Relaxed structures: Sr2TiMoO6

Biaxial strain was applied to Sr2TiMoO6 in the (110) plane. Positive strain is tensile. Indices refer to the conventional cell of the ordered crystal (I4/m). On the cubic axes of the simpler crystal in which Ti and Mo aren't told apart, (110) is of the type {100}. The atoms and the rest of the lattice relaxed, so that the only stress is the imposed one.

Sr2TiMoO6 (I4/m), spin-polarized, relaxed in PBEsol:
{"group": "I4/m", "cell": {"a": 5.543, "c": 7.843}, "sites": [["Mo", "2b", 0, 0, 0.5], ["O", "4e", 0, 0, 0.2498], ["O", "8h", 0.2431, 0.2565, 0], ["Sr", "4d", 0, 0.5, 0.25], ["Ti", "2a", 0, 0, 0]]}

Sr2TiMoO6 (I4/m), spin-polarized, relaxed in r2SCAN (doubtful):
{"group": "I4/m", "cell": {"a": 5.573, "c": 7.923}, "sites": [["Mo", "2b", 0, 0, 0.5], ["O", "4e", 0, 0, 0.2479], ["O", "8h", 0.2255, 0.2703, 0], ["Sr", "4d", 0, 0.5, 0.25], ["Ti", "2a", 0, 0, 0]]}

Sr2TiMoO6 (I4/m), -1% biaxial strain in the (110) plane, spin-polarized, relaxed in PBEsol:
{"group": "C2/m", "cell": {"a": 7.761, "b": 7.764, "c": 5.53, "beta": 134.55}, "sites": [["Mo", "2b", 0, 0.5, 0], ["O", "4g", 0, 0.2494, 0], ["O", "4i", 0.2424, 0, 0.9859], ["O", "4i", 0.243, 0.5, 0.4999], ["Sr", "4h", 0, 0.2498, 0.5], ["Ti", "2a", 0, 0, 0]]}

Sr2TiMoO6 (I4/m), +1% biaxial strain in the (110) plane, spin-polarized, relaxed in PBEsol:
{"group": "C2/m", "cell": {"a": 7.798, "b": 7.921, "c": 5.556, "beta": 134.56}, "sites": [["Mo", "2b", 0, 0.5, 0], ["O", "4g", 0, 0.2502, 0], ["O", "4i", 0.2403, 0, 0.9816], ["O", "4i", 0.2407, 0.5, 0.4996], ["Sr", "4h", 0, 0.2498, 0.5], ["Ti", "2a", 0, 0, 0]]}

Sr2TiMoO6 (I4/m), +2% biaxial strain in the (110) plane, spin-polarized, relaxed in PBEsol:
{"group": "C2/m", "cell": {"a": 7.756, "b": 8.0, "c": 5.569, "beta": 134.11}, "sites": [["Mo", "2b", 0, 0.5, 0], ["O", "4g", 0, 0.2506, 0], ["O", "4i", 0.2366, 0, 0.9744], ["O", "4i", 0.2368, 0.5, 0.4987], ["Sr", "4h", 0, 0.2495, 0.5], ["Ti", "2a", 0, 0, 0]]}

Sr2TiMoO6 (I4/m), +2% biaxial strain in the (110) plane, spin-polarized, relaxed in r2SCAN (doubtful):
{"group": "C2/m", "cell": {"a": 7.774, "b": 8.081, "c": 5.59, "beta": 134.02}, "sites": [["Mo", "2b", 0, 0.5, 0], ["O", "4g", 0, 0.2474, 0], ["O", "4i", 0.2236, 0, 0.95], ["O", "4i", 0.2277, 0.5, 0.5049], ["Sr", "4h", 0, 0.2495, 0.5], ["Ti", "2a", 0, 0, 0]]}

Sr2TiMoO6 (I4/m), +2% biaxial strain in the (110) plane, other dimensions held, spin-polarized, relaxed in PBEsol:
{"group": "C2/m", "cell": {"a": 7.839, "b": 8.0, "c": 5.599, "beta": 134.43}, "sites": [["Mo", "2b", 0, 0.5, 0], ["O", "4g", 0, 0.2506, 0], ["O", "4i", 0.2488, 0.5, 0.9969], ["O", "4i", 0.249, 0, 0.5011], ["Sr", "4h", 0, 0.25, 0.5], ["Ti", "2a", 0, 0, 0]]}
